ReMoO6 (P21/m)

ReMoO6 was derived from WMoO6 (P21/m; itself made from MoO3 by substitution) by replacing W by Re.

How was it computed?
Structure relaxed by rVV10 in a DFT program.

Computing times, on virtual CPUs of a shared Intel Xeon (Granite Rapids) server
Method | k-points | One run
rVV10 | 9×9×3 | 2.4 min on 1 CPU
r2SCAN | 9×9×3 | 1.9 min on 1 CPU
HSEsol | 5×5×2 | 2 min on 6 CPUs
One run is the wall time to compute the 16-atom cell from scratch, at fixed geometry with those k-points, plus any analysis of its bands, orbitals and charges, which differs between methods.

The density of states is a broadened average over interpolated bands, and can be 20% or more from the value at the Fermi level itself. The geometry comes from the rVV10 functional, which tends to make lattice constants too large, by up to about 3%.

Where are the atoms?
data_ReMoO6
_symmetry_space_group_name_H-M 'P21/m'
_symmetry_Int_Tables_number 11
_cell_length_a 3.794
_cell_length_b 3.77
_cell_length_c 14.081
_cell_angle_alpha 90
_cell_angle_beta 90.24
_cell_angle_gamma 90
loop_
_atom_site_label
_atom_site_fract_x
_atom_site_fract_y
_atom_site_fract_z
O1 0.5033 0.25 0.2725
O2 0.0034 0.75 0.2226
O3 0.5002 0.25 0.5698
O4 0.001 0.25 0.0615
O5 0.0023 0.25 0.4126
O6 0.5014 0.75 0.0901
Mo1 0.5118 0.25 0.3934
Re1 0.0016 0.75 0.1028

What does the calculation predict?
Property | rVV10
Formation energy (eV/atom) | −1.871
Volume per atom (Å³) | 12.59
Density of states within 0.4 eV of E_F (states/eV per atom) | 0.21

It has no band gap in rVV10, and the states at the Fermi level are mainly Re d and O p.